KFeZr2O6 (Amm2)

KFeZr2O6 was derived from KScTi2O6 (Cm; itself made from BaTiO3 by substitution) by replacing Ti by Zr, then replacing Sc by Fe.

How was it computed?
Structure relaxed by PBEsol in a DFT program. Relaxed separately: the machine-learned potential SevenNet-0.

Computing times, on virtual CPUs of a shared Intel Xeon (Granite Rapids) server
Method | k-points | One run
PBEsol | 7×7×4 | 1.7 min on 2 CPUs
r2SCAN | 7×7×4 | 2.5 min on 2 CPUs
SevenNet-0 | n/a | under 1 s on 1 CPU
One run is the wall time to compute the 10-atom cell from scratch, at fixed geometry with those k-points, plus any analysis of its bands, orbitals and charges, which differs between methods.

A machine-learned potential finds that this structure, once disturbed, distorts and gains at least 95 meV per atom. Bulk KFeZr2O6 was computed with parallel spins. At its relaxed geometry under PBEsol, the lower of two antiparallel starts ends about 20 meV per magnetic atom lower, so the moment, gap and stability given are not the ground state's.

What does the calculation predict?
Property | Method and value
Band gap (eV) | PBEsol gives 0.59
Formation energy (eV/atom) | PBEsol gives −2.425
Spin moment per atom (μB) | PBEsol gives 0.50
Volume per atom (Å³) | PBEsol gives 13.96, SevenNet-0 gives 14.74

In PBEsol the valence edge is mainly O p; the conduction edge is mainly Fe d. r2SCAN in a DFT program disagrees on the band gap, giving 1.37 eV.

What is known of its stability?
At 0 K, SevenNet-0 finds it unstable, with imaginary vibration at the zone centre (down to 77i cm⁻¹).

Where are the atoms?
The crystal is orthorhombic (Amm2). Its primitive cell in JSON:
{"lattice_angstrom": [[3.0176, -2.8372, 0.0063], [3.0176, 2.8372, 0.0063], [-0.0171, 0.0, 8.151]], "species": ["O", "O", "O", "O", "O", "O", "K", "Fe", "Zr", "Zr"], "fractional": [[0.0206, 0.5769, 0.2891], [0.5769, 0.0206, 0.2891], [0.5335, 0.5335, 0.4971], [0.0206, 0.5769, 0.7051], [0.5769, 0.0206, 0.7051], [0.5093, 0.5093, 0.9971], [0.9841, 0.9841, 0.9971], [0.8373, 0.8373, 0.4971], [0.4993, 0.4993, 0.2482], [0.4993, 0.4993, 0.746]]}